Relaxed structures: SrTi4O8

In SrTi4O8, one Ti atom in 8 (site 1 of 2) was replaced by Mn, Zr or Hf. All runs used one cell of 26 atoms, in which the atoms and the lattice relaxed.

SrTi4O8 (R-3m), relaxed in r2SCAN:
{"group": "R-3m", "cell": {"a": 5.895, "c": 18.034}, "sites": [["O", "6c", 0, 0, 0.2216], ["O", "18h", 0.006, 0.503, 0.7736], ["Sr", "3a", 0, 0, 0], ["Ti", "3b", 0, 0, 0.5], ["Ti", "9d", 0, 0.5, 0.5]]}

SrTi4O8 (R-3m), relaxed in PBEsol:
{"group": "R-3m", "cell": {"a": 5.847, "c": 17.943}, "sites": [["O", "6c", 0, 0, 0.2226], ["O", "18h", 0.0051, 0.5025, 0.7728], ["Sr", "3a", 0, 0, 0], ["Ti", "3b", 0, 0, 0.5], ["Ti", "9d", 0, 0.5, 0.5]]}

SrTi4O8 (R-3m), relaxed in r2SCAN+rVV10:
{"group": "R-3m", "cell": {"a": 5.881, "c": 17.912}, "sites": [["O", "6c", 0, 0, 0.2222], ["O", "18h", 0.0055, 0.5028, 0.7732], ["Sr", "3a", 0, 0, 0], ["Ti", "3b", 0, 0, 0.5], ["Ti", "9d", 0, 0.5, 0.5]]}

SrTi4O8 (R-3m), relaxed in HSE06:
{"group": "R-3m", "cell": {"a": 5.882, "c": 18.024}, "sites": [["O", "6c", 0, 0, 0.2209], ["O", "18h", 0.007, 0.5035, 0.774], ["Sr", "3a", 0, 0, 0], ["Ti", "3b", 0, 0, 0.5], ["Ti", "9d", 0, 0.5, 0.5]]}

Mn substituting for Ti (site 1 of 2) in SrTi4O8 (R-3m), 1 in 8, spin-polarized, relaxed in r2SCAN:
{"group": "R-3m", "cell": {"a": 5.973, "c": 35.945}, "sites": [["Mn", "3a", 0, 0, 0], ["O", "6c", 0, 0, 0.1399], ["O", "6c", 0, 0, 0.3614], ["O", "18h", 0.0043, 0.5021, 0.8624], ["O", "18h", 0.0249, 0.5124, 0.3623], ["Sr", "6c", 0, 0, 0.2501], ["Ti", "3b", 0, 0, 0.5], ["Ti", "9d", 0, 0.5, 0.5], ["Ti", "9e", 0, 0.5, 0]]}

Mn substituting for Ti (site 1 of 2) in SrTi4O8 (R-3m), 1 in 8, spin-polarized, relaxed in PBEsol:
{"group": "R-3m", "cell": {"a": 5.898, "c": 35.851}, "sites": [["Mn", "3a", 0, 0, 0], ["O", "6c", 0, 0, 0.139], ["O", "6c", 0, 0, 0.3615], ["O", "18h", 0.0056, 0.5028, 0.8632], ["O", "18h", 0.0196, 0.5098, 0.3627], ["Sr", "6c", 0, 0, 0.2503], ["Ti", "3b", 0, 0, 0.5], ["Ti", "9d", 0, 0.5, 0.5], ["Ti", "9e", 0, 0.5, 0]]}

Mn substituting for Ti (site 1 of 2) in SrTi4O8 (R-3m), 1 in 8, spin-polarized, relaxed in r2SCAN+rVV10:
{"group": "R-3m", "cell": {"a": 5.959, "c": 35.698}, "sites": [["Mn", "3a", 0, 0, 0], ["O", "6c", 0, 0, 0.1396], ["O", "6c", 0, 0, 0.3617], ["O", "18h", 0.0039, 0.502, 0.8626], ["O", "18h", 0.0242, 0.5121, 0.3625], ["Sr", "6c", 0, 0, 0.25], ["Ti", "3b", 0, 0, 0.5], ["Ti", "9d", 0, 0.5, 0.5], ["Ti", "9e", 0, 0.5, 0]]}

Mn substituting for Ti (site 1 of 2) in SrTi4O8 (R-3m), 1 in 8, spin-polarized, relaxed in HSE06:
{"group": "R-3m", "cell": {"a": 5.972, "c": 35.855}, "sites": [["Mn", "3a", 0, 0, 0], ["O", "6c", 0, 0, 0.1403], ["O", "6c", 0, 0, 0.3613], ["O", "18h", 0.0006, 0.5003, 0.1378], ["O", "18h", 0.0285, 0.5143, 0.3621], ["Sr", "6c", 0, 0, 0.2493], ["Ti", "3b", 0, 0, 0.5], ["Ti", "9d", 0, 0.5, 0.5], ["Ti", "9e", 0, 0.5, 0]]}

Zr substituting for Ti (site 1 of 2) in SrTi4O8 (R-3m), 1 in 8, relaxed in r2SCAN:
{"group": "R-3m", "cell": {"a": 5.972, "c": 36.084}, "sites": [["O", "6c", 0, 0, 0.1396], ["O", "6c", 0, 0, 0.3603], ["O", "18h", 0.0062, 0.5031, 0.3628], ["O", "18h", 0.0154, 0.5077, 0.864], ["Sr", "6c", 0, 0, 0.2508], ["Ti", "3a", 0, 0, 0], ["Ti", "9d", 0, 0.5, 0.5], ["Ti", "9e", 0, 0.5, 0], ["Zr", "3b", 0, 0, 0.5]]}

Zr substituting for Ti (site 1 of 2) in SrTi4O8 (R-3m), 1 in 8, relaxed in PBEsol:
{"group": "R-3m", "cell": {"a": 5.924, "c": 35.924}, "sites": [["O", "6c", 0, 0, 0.1392], ["O", "6c", 0, 0, 0.3608], ["O", "18h", 0.0056, 0.5028, 0.3632], ["O", "18h", 0.0159, 0.5079, 0.8644], ["Sr", "6c", 0, 0, 0.2508], ["Ti", "3a", 0, 0, 0], ["Ti", "9d", 0, 0.5, 0.5], ["Ti", "9e", 0, 0.5, 0], ["Zr", "3b", 0, 0, 0.5]]}

Zr substituting for Ti (site 1 of 2) in SrTi4O8 (R-3m), 1 in 8, relaxed in r2SCAN+rVV10:
{"group": "R-3m", "cell": {"a": 5.959, "c": 35.84}, "sites": [["O", "6c", 0, 0, 0.1394], ["O", "6c", 0, 0, 0.3607], ["O", "18h", 0.0059, 0.5029, 0.863], ["O", "18h", 0.0153, 0.5077, 0.3642], ["Sr", "6c", 0, 0, 0.2492], ["Ti", "3b", 0, 0, 0.5], ["Ti", "9d", 0, 0.5, 0.5], ["Ti", "9e", 0, 0.5, 0], ["Zr", "3a", 0, 0, 0]]}

Zr substituting for Ti (site 1 of 2) in SrTi4O8 (R-3m), 1 in 8, relaxed in HSE06:
{"group": "R-3m", "cell": {"a": 5.956, "c": 36.065}, "sites": [["O", "6c", 0, 0, 0.14], ["O", "6c", 0, 0, 0.3601], ["O", "18h", 0.0071, 0.5036, 0.8626], ["O", "18h", 0.0161, 0.5081, 0.3638], ["Sr", "6c", 0, 0, 0.2493], ["Ti", "3b", 0, 0, 0.5], ["Ti", "9d", 0, 0.5, 0.5], ["Ti", "9e", 0, 0.5, 0], ["Zr", "3a", 0, 0, 0]]}

Hf substituting for Ti (site 1 of 2) in SrTi4O8 (R-3m), 1 in 8, relaxed in r2SCAN:
{"group": "R-3m", "cell": {"a": 5.965, "c": 36.052}, "sites": [["Hf", "3a", 0, 0, 0], ["O", "6c", 0, 0, 0.1396], ["O", "6c", 0, 0, 0.3604], ["O", "18h", 0.0063, 0.5031, 0.8629], ["O", "18h", 0.0116, 0.5058, 0.3638], ["Sr", "6c", 0, 0, 0.2491], ["Ti", "3b", 0, 0, 0.5], ["Ti", "9d", 0, 0.5, 0.5], ["Ti", "9e", 0, 0.5, 0]]}

Hf substituting for Ti (site 1 of 2) in SrTi4O8 (R-3m), 1 in 8, relaxed in PBEsol:
{"group": "R-3m", "cell": {"a": 5.917, "c": 35.898}, "sites": [["Hf", "3b", 0, 0, 0.5], ["O", "6c", 0, 0, 0.1392], ["O", "6c", 0, 0, 0.3609], ["O", "18h", 0.0056, 0.5028, 0.3633], ["O", "18h", 0.0125, 0.5062, 0.8643], ["Sr", "6c", 0, 0, 0.2509], ["Ti", "3a", 0, 0, 0], ["Ti", "9d", 0, 0.5, 0.5], ["Ti", "9e", 0, 0.5, 0]]}

Hf substituting for Ti (site 1 of 2) in SrTi4O8 (R-3m), 1 in 8, relaxed in r2SCAN+rVV10:
{"group": "R-3m", "cell": {"a": 5.951, "c": 35.805}, "sites": [["Hf", "3b", 0, 0, 0.5], ["O", "6c", 0, 0, 0.1393], ["O", "6c", 0, 0, 0.3607], ["O", "18h", 0.0059, 0.5029, 0.3631], ["O", "18h", 0.0116, 0.5058, 0.8641], ["Sr", "6c", 0, 0, 0.2509], ["Ti", "3a", 0, 0, 0], ["Ti", "9d", 0, 0.5, 0.5], ["Ti", "9e", 0, 0.5, 0]]}

Hf substituting for Ti (site 1 of 2) in SrTi4O8 (R-3m), 1 in 8, relaxed in HSE06:
{"group": "R-3m", "cell": {"a": 5.952, "c": 36.046}, "sites": [["Hf", "3a", 0, 0, 0], ["O", "6c", 0, 0, 0.14], ["O", "6c", 0, 0, 0.3601], ["O", "18h", 0.0072, 0.5036, 0.8627], ["O", "18h", 0.0132, 0.5066, 0.3637], ["Sr", "6c", 0, 0, 0.2491], ["Ti", "3b", 0, 0, 0.5], ["Ti", "9d", 0, 0.5, 0.5], ["Ti", "9e", 0, 0.5, 0]]}
